Relaxed structures: Mn2CoAl

Shear strain was applied to Mn2CoAl between [110] and [001]. The strain is the decrease of the right angle between them, in hundredths of a radian. Only the atoms relaxed in the strained cells.

Mn2CoAl (F-43m), +1.5% shear strain between [110] and [001], spin-polarized, relaxed in r2SCAN:
{"group": "Cm", "cell": {"a": 7.183, "b": 4.176, "c": 4.177, "beta": 124.69}, "sites": [["Al", "2a", 0.25, 0.5, 0.2521], ["Co", "2a", 0, 0.5, 0.5001], ["Mn", "2a", 0.2499, 0, 0.7475], ["Mn", "2a", 0.5, 0.5, 0.0003]]}

Mn2CoAl (F-43m), +1.5% shear strain between [110] and [001], spin-polarized, relaxed in PBEsol (doubtful):
{"group": "Cm", "cell": {"a": 6.865, "b": 3.992, "c": 3.992, "beta": 124.69}, "sites": [["Al", "2a", 0.25, 0.5, 0.2504], ["Co", "2a", 0.5, 0, 0.4998], ["Mn", "2a", 0.25, 0, 0.7512], ["Mn", "2a", 0.5, 0.5, 0.9986]]}

Mn2CoAl (F-43m), +1.5% shear strain between [110] and [001], spin-polarized, relaxed in r2SCAN+rVV10:
{"group": "Cm", "cell": {"a": 7.165, "b": 4.166, "c": 4.166, "beta": 124.69}, "sites": [["Al", "2a", 0.2501, 0.5, 0.2522], ["Co", "2a", 0, 0.5, 0.4999], ["Mn", "2a", 0.2499, 0, 0.7476], ["Mn", "2a", 0.5, 0.5, 0.0003]]}

Mn2CoAl (F-43m), +3% shear strain between [110] and [001], spin-polarized, relaxed in r2SCAN:
{"group": "Cm", "cell": {"a": 7.132, "b": 4.176, "c": 4.177, "beta": 124.11}, "sites": [["Al", "2a", 0.2502, 0.5, 0.2546], ["Co", "2a", 0, 0.5, 0.4997], ["Mn", "2a", 0.2498, 0, 0.7449], ["Mn", "2a", 0.5, 0.5, 0.0007]]}

Mn2CoAl (F-43m), +3% shear strain between [110] and [001], spin-polarized, relaxed in PBEsol (doubtful):
{"group": "Cm", "cell": {"a": 6.817, "b": 3.992, "c": 3.992, "beta": 124.11}, "sites": [["Al", "2a", 0.25, 0.5, 0.2507], ["Co", "2a", 0.5, 0, 0.4996], ["Mn", "2a", 0.2501, 0, 0.7524], ["Mn", "2a", 0.4999, 0.5, 0.9972]]}

Mn2CoAl (F-43m), +3% shear strain between [110] and [001], spin-polarized, relaxed in r2SCAN+rVV10:
{"group": "Cm", "cell": {"a": 7.114, "b": 4.166, "c": 4.167, "beta": 124.11}, "sites": [["Al", "2a", 0.2502, 0.5, 0.2545], ["Co", "2a", 0, 0.5, 0.4997], ["Mn", "2a", 0, 0, 0.0007], ["Mn", "2a", 0.2498, 0, 0.745]]}

Mn2CoAl (F-43m), +4.5% shear strain between [110] and [001], spin-polarized, relaxed in r2SCAN:
{"group": "Cm", "cell": {"a": 7.081, "b": 4.176, "c": 4.178, "beta": 123.54}, "sites": [["Al", "2a", 0.2505, 0.5, 0.2571], ["Co", "2a", 0.0001, 0.5, 0.4999], ["Mn", "2a", 0.2494, 0, 0.7422], ["Mn", "2a", 0.4999, 0.5, 0.0008]]}

Mn2CoAl (F-43m), +4.5% shear strain between [110] and [001], spin-polarized, relaxed in PBEsol (doubtful):
{"group": "Cm", "cell": {"a": 6.768, "b": 3.992, "c": 3.993, "beta": 123.54}, "sites": [["Al", "2a", 0.2501, 0.5, 0.2511], ["Co", "2a", 0.4999, 0, 0.4994], ["Mn", "2a", 0.2502, 0, 0.7536], ["Mn", "2a", 0.4998, 0.5, 0.9958]]}

Mn2CoAl (F-43m), +4.5% shear strain between [110] and [001], spin-polarized, relaxed in r2SCAN+rVV10:
{"group": "Cm", "cell": {"a": 7.063, "b": 4.166, "c": 4.167, "beta": 123.54}, "sites": [["Al", "2a", 0.2505, 0.5, 0.2569], ["Co", "2a", 0.0001, 0.5, 0.4998], ["Mn", "2a", 0.2494, 0, 0.7424], ["Mn", "2a", 0.5, 0.5, 0.001]]}
